Relaxed structures: Ce2AgAuSi2

A uniaxial stress strained Ce2AgAuSi2 along [1-100]. Positive strain is tensile. The atoms and the rest of the lattice relaxed, so that the only stress is the imposed one.

Ce2AgAuSi2 (P3m1), -1.5% uniaxial strain along [1-100], spin-polarized, relaxed in PBEsol (VASP):
{"group": "Cm", "cell": {"a": 7.375, "b": 4.326, "c": 7.931, "beta": 90.01}, "sites": [["Ag", "2a", 0.1674, 0.5, 0.2376], ["Au", "2a", 0.3324, 0, 0.7388], ["Ce", "2a", 0.0001, 0, 0.9858], ["Ce", "2a", 0.0004, 0, 0.4878], ["Si", "2a", 0.1672, 0.5, 0.734], ["Si", "2a", 0.3325, 0, 0.2359]]}

Ce2AgAuSi2 (P3m1), -3% uniaxial strain along [1-100], spin-polarized, relaxed in PBEsol (VASP):
{"group": "Cm", "cell": {"a": 7.263, "b": 4.334, "c": 8.023, "beta": 90.05}, "sites": [["Ag", "2a", 0.1684, 0.5, 0.2387], ["Au", "2a", 0.3311, 0, 0.7418], ["Ce", "2a", 0.0012, 0, 0.488], ["Ce", "2a", 0.4998, 0.5, 0.986], ["Si", "2a", 0.1679, 0.5, 0.7302], ["Si", "2a", 0.3316, 0, 0.2351]]}

Ce2AgAuSi2 (P3m1), -4.5% uniaxial strain along [1-100], spin-polarized, relaxed in PBEsol (VASP):
{"group": "Cm", "cell": {"a": 7.15, "b": 4.344, "c": 8.105, "beta": 90.12}, "sites": [["Ag", "2a", 0.1695, 0.5, 0.241], ["Au", "2a", 0.33, 0, 0.7465], ["Ce", "2a", 0.0029, 0, 0.4884], ["Ce", "2a", 0.4984, 0.5, 0.9863], ["Si", "2a", 0.1687, 0.5, 0.7245], ["Si", "2a", 0.3305, 0, 0.233]]}

Ce2AgAuSi2 (P3m1), -4.5% uniaxial strain along [1-100], other dimensions held, spin-polarized, relaxed in PBEsol (VASP):
{"group": "Cm", "cell": {"a": 7.15, "b": 4.323, "c": 7.836, "beta": 90.0}, "sites": [["Ag", "2a", 0.1692, 0.5, 0.7621], ["Au", "2a", 0.3303, 0, 0.2595], ["Ce", "2a", 0.0012, 0, 0.5123], ["Ce", "2a", 0.4998, 0.5, 0.0139], ["Si", "2a", 0.1682, 0.5, 0.268], ["Si", "2a", 0.3313, 0, 0.7643]]}
